Relaxed structures: SrCuTaS4

Films of SrCuTaS4 were cut with (010), (100) or (110) faces. Each has the bulk's composition, and bare surfaces. Indices refer to the conventional cell of the ordered crystal (P21/m). The in-plane lattice was held at the bulk's, and all atoms relaxed.

The (010) surface of SrCuTaS4 (P21/m), 8.3 Å film, relaxed in r2SCAN:
14
Lattice="7.6398 0.0268 0 -0.9073 5.5943 0 0 0 20.7246" pbc="T T F"
S 6.494 5.468 6.424
S 4.395 2.281 7.075
Cu 6.24 1.146 7.945
Ta 5.754 3.919 7.926
Sr 2.1 0.613 8.268
S 0.025 2.883 8.684
S 4.588 5.144 9.51
S 2.144 0.477 11.215
S 6.708 2.739 12.041
Sr 4.632 5.008 12.457
Ta 0.979 1.702 12.798
Cu 0.493 4.476 12.78
S 2.337 3.34 13.649
S 0.238 0.153 14.3

The (010) surface of SrCuTaS4 (P21/m), 8.3 Å film, relaxed in PBEsol:
14
Lattice="7.5913 0 0 -0.9209 5.5379 0 0 0 20.7246" pbc="T T F"
S 6.397 5.406 6.443
S 4.329 2.211 7.118
Cu 6.178 1.115 7.979
Ta 5.674 3.861 7.958
Sr 2.002 0.635 8.274
S -0.011 2.857 8.722
S 4.544 5.09 9.549
S 2.127 0.448 11.175
S 6.681 2.681 12.003
Sr 4.668 4.903 12.451
Cu 0.493 4.423 12.746
Ta 0.996 1.677 12.766
S 2.342 3.327 13.607
S 0.273 0.132 14.281

The (010) surface of SrCuTaS4 (P21/m), 8.3 Å film, relaxed in HSE06:
14
Lattice="7.6896 -0.0329 0 -0.957 5.6323 0 0 0 20.7246" pbc="T T F"
S 6.272 5.45 6.384
S 4.206 2.274 7.15
Cu 6.091 1.119 7.942
Ta 5.607 3.912 7.924
Sr 1.818 0.72 8.224
S -0.149 2.964 8.629
S 4.596 5.126 9.588
S 2.136 0.473 11.137
S 6.881 2.636 12.096
Sr 4.915 4.88 12.501
Ta 1.126 1.688 12.8
Cu 0.642 4.48 12.782
S 2.527 3.326 13.574
S 0.461 0.15 14.34

The (100) surface of SrCuTaS4 (P21/m), 11.1 Å film, relaxed in r2SCAN:
28
Lattice="8.628 0 0 0 7.6398 0 0 0 23.8852" pbc="T T F"
S 2.157 3.724 6.5
S 6.471 6.729 6.962
Cu 2.157 2.179 7.949
Ta 6.471 4.762 7.903
Sr 2.157 5.941 8.134
S 0.408 1.042 8.94
S 3.906 1.042 8.94
S 4.699 4.694 9.28
S 8.243 4.694 9.28
Sr 6.471 7.611 9.991
Ta 2.157 0.991 10.427
Cu 6.471 4.325 10.714
S 2.157 6.579 11.444
S 6.471 2.299 11.831
S 2.157 2.561 12.054
S 6.471 5.92 12.441
Cu 2.157 0.534 13.171
Ta 6.471 3.869 13.458
Sr 2.157 4.888 13.894
S 0.385 0.165 14.605
S 3.929 0.165 14.605
S 4.722 3.818 14.946
S 8.22 3.818 14.946
Sr 6.471 6.558 15.751
Cu 6.471 2.68 15.937
Ta 2.157 0.097 15.982
S 2.157 5.77 16.923
S 6.471 1.135 17.385

The (100) surface of SrCuTaS4 (P21/m), 11.1 Å film, relaxed in PBEsol:
28
Lattice="8.3409 0 0 0 7.5913 0 0 0 23.8852" pbc="T T F"
S 2.085 3.767 6.523
S 6.256 6.66 7.046
Cu 2.085 2.218 7.956
Ta 6.256 4.692 7.986
Sr 2.085 5.985 8.126
S 0.338 1.109 8.916
S 3.832 1.109 8.916
S 4.485 4.662 9.367
S 8.026 4.662 9.367
Sr 6.256 7.504 10.043
Ta 2.085 1.033 10.405
Cu 6.256 4.289 10.77
S 2.085 6.567 11.401
S 6.256 2.252 11.835
S 2.085 2.576 12.05
S 6.256 5.853 12.484
Cu 2.085 0.54 13.116
Ta 6.256 3.796 13.481
Sr 2.085 4.916 13.842
S 0.315 0.167 14.518
S 3.856 0.167 14.518
S 4.509 3.72 14.969
S 8.003 3.72 14.969
Sr 6.256 6.434 15.759
Ta 2.085 0.137 15.899
Cu 6.256 2.61 15.93
S 2.085 5.76 16.839
S 6.256 1.061 17.362

The (100) surface of SrCuTaS4 (P21/m), 11.1 Å film, relaxed in HSE06:
28
Lattice="8.8521 0 0 0 7.6898 0 0 0 23.8852" pbc="T T F"
S 2.213 3.771 6.563
S 6.639 6.92 6.953
Ta 6.639 4.918 7.803
Cu 2.213 2.193 8.013
Sr 2.213 5.965 8.159
S 0.464 0.982 9.025
S 3.962 0.982 9.025
S 4.868 4.775 9.148
S 8.41 4.775 9.148
Sr 6.639 0.061 9.971
Ta 2.213 0.919 10.494
Cu 6.639 4.416 10.624
S 2.213 6.557 11.499
S 6.639 2.395 11.779
S 2.213 2.496 12.107
S 6.639 6.024 12.386
Cu 2.213 0.475 13.261
Ta 6.639 3.972 13.391
Sr 2.213 4.83 13.914
S 0.442 0.116 14.737
S 3.984 0.116 14.737
S 4.89 3.909 14.861
S 8.388 3.909 14.861
Sr 6.639 6.616 15.727
Cu 6.639 2.699 15.872
Ta 2.213 7.663 16.082
S 2.213 5.661 16.932
S 6.639 1.12 17.322

The (110) surface of SrCuTaS4 (P21/m), 9.2 Å film, relaxed in r2SCAN:
28
Lattice="7.6398 0.0148 0 -0.9073 10.2823 0 0 0 21.9471" pbc="T T F"
S 3.391 0.68 7.083
S 4.959 4.33 7.377
S 6.78 8.451 7.609
Ta 3.543 2.705 8.129
Cu 0.71 9.896 8.051
S 1.441 3.459 8.415
Sr 4.64 9.772 8.831
Cu 4.1 5.74 8.883
Sr -0.154 6.051 8.934
S 2.621 7.402 8.893
S 0.712 0.341 10.19
S 4.081 2.116 10.289
Ta 1.601 2.307 10.801
S 5.033 5.671 10.896
S -0.156 3.778 11.051
Ta 3.276 7.142 11.146
S 0.796 7.333 11.658
S 4.166 9.108 11.758
Sr 5.032 3.397 13.013
S 2.256 2.047 13.054
Cu 0.777 3.709 13.064
Sr -0.67 9.959 13.116
S 3.437 5.99 13.532
Ta 1.334 6.744 13.818
Cu 3.261 9.836 13.896
S 5.737 1.012 14.338
S -0.082 5.119 14.57
S 1.486 8.769 14.864

The (110) surface of SrCuTaS4 (P21/m), 9.2 Å film, relaxed in PBEsol:
28
Lattice="7.5913 0 0 -0.9209 10.0119 0 0 0 21.9471" pbc="T T F"
S 3.398 0.626 7.098
S 4.938 4.266 7.407
S 6.73 8.23 7.586
Cu 0.736 9.619 8.12
Ta 3.526 2.638 8.163
S 1.412 3.36 8.438
Sr 4.608 9.508 8.85
Cu 4.065 5.623 8.926
Sr -0.171 5.892 8.949
S 2.552 7.237 8.915
S 0.715 0.249 10.188
S 4.079 2.04 10.307
Ta 1.606 2.219 10.781
S 5.009 5.529 10.92
S -0.181 3.661 11.028
Ta 3.222 6.97 11.166
S 0.749 7.149 11.64
S 4.113 8.94 11.76
S 2.277 1.953 13.032
Sr 5 3.297 12.998
Cu 0.764 3.566 13.021
Sr -0.7 9.693 13.097
S 3.417 5.83 13.509
Ta 1.302 6.552 13.784
Cu 3.172 9.583 13.827
S 5.689 0.959 14.361
S -0.11 4.923 14.54
S 1.43 8.563 14.849
